Relaxed structures: MnTiO3

In MnTiO3, one Ti atom in 8 was replaced by V or Bi. All runs used one cell of 40 atoms, in which the atoms and the lattice relaxed.

V substituting for Ti in MnTiO3 (R3c), 1 in 8, spin-polarized, relaxed in PBEsol (VASP):
{"group": "R3", "cell": {"a": 10.181, "c": 13.792}, "sites": [["Mn", "3a", 0, 0, 0.2857], ["Mn", "3a", 0, 0, 0.7841], ["Mn", "9b", 0.0021, 0.501, 0.2825], ["Mn", "9b", 0.1667, 0.3341, 0.1193], ["O", "9b", 0.0061, 0.1885, 0.2287], ["O", "9b", 0.0062, 0.6896, 0.2279], ["O", "9b", 0.0066, 0.3194, 0.7282], ["O", "9b", 0.0067, 0.8183, 0.7279], ["O", "9b", 0.0152, 0.1605, 0.8944], ["O", "9b", 0.017, 0.8563, 0.3969], ["O", "9b", 0.1722, 0.0241, 0.5605], ["O", "9b", 0.1725, 0.152, 0.0615], ["Ti", "3a", 0, 0, 0.9979], ["Ti", "9b", 0.1663, 0.3335, 0.8304], ["Ti", "9b", 0.1667, 0.3337, 0.331], ["V", "3a", 0, 0, 0.4953]]}

Bi substituting for Ti in MnTiO3 (R3c), 1 in 8, spin-polarized, relaxed in PBEsol (VASP):
{"group": "R3", "cell": {"a": 10.292, "c": 14.015}, "sites": [["Bi", "3a", 0, 0, 0.5092], ["Mn", "3a", 0, 0, 0.2922], ["Mn", "3a", 0, 0, 0.7854], ["Mn", "9b", 0.0089, 0.504, 0.784], ["Mn", "9b", 0.17, 0.826, 0.6196], ["O", "9b", 0.0035, 0.8178, 0.7248], ["O", "9b", 0.0076, 0.8478, 0.3839], ["O", "9b", 0.0076, 0.3188, 0.7337], ["O", "9b", 0.0094, 0.6562, 0.8897], ["O", "9b", 0.0243, 0.1631, 0.8956], ["O", "9b", 0.1435, 0.4542, 0.2317], ["O", "9b", 0.1655, 0.4955, 0.896], ["O", "9b", 0.1734, 0.1494, 0.0592], ["Ti", "3a", 0, 0, 0.9956], ["Ti", "9b", 0.1625, 0.3359, 0.3326], ["Ti", "9b", 0.1663, 0.8291, 0.8322]]}
